Relaxed structures: SbGaS3

In SbGaS3 at 0.5 GPa, every Ga atom was replaced by Sc, Y or Au. Each began in the structure of SbGaS3, and the atoms and the lattice relaxed at 0.5 GPa within its symmetry.

SbGaS3 (R3c), at 0.5 GPa, relaxed in PBEsol:
{"group": "R3c", "cell": {"a": 6.628, "c": 16.855}, "sites": [["Ga", "6a", 0, 0, 0.1458], ["S", "18b", 0.0199, 0.4137, 0.4167], ["Sb", "6a", 0, 0, 0.3542]]}

SbScS3 (R3c), at 0.5 GPa, relaxed in PBEsol:
{"group": "R3c", "cell": {"a": 6.704, "c": 17.456}, "sites": [["S", "18b", 0.0193, 0.3908, 0.4159], ["Sb", "6a", 0, 0, 0.3486], ["Sc", "6a", 0, 0, 0.1536]]}

SbYS3 (R3c), at 0.5 GPa, relaxed in PBEsol:
{"group": "R3c", "cell": {"a": 6.907, "c": 18.023}, "sites": [["S", "18b", 0.0414, 0.3694, 0.915], ["Sb", "6a", 0, 0, 0.1535], ["Y", "6a", 0, 0, 0.3514]]}

SbAuS3 (R3c), at 0.5 GPa, relaxed in PBEsol:
{"group": "R3c", "cell": {"a": 6.703, "c": 17.183}, "sites": [["Au", "6a", 0, 0, 0.3455], ["S", "18b", 0.0857, 0.3543, 0.9185], ["Sb", "6a", 0, 0, 0.149]]}
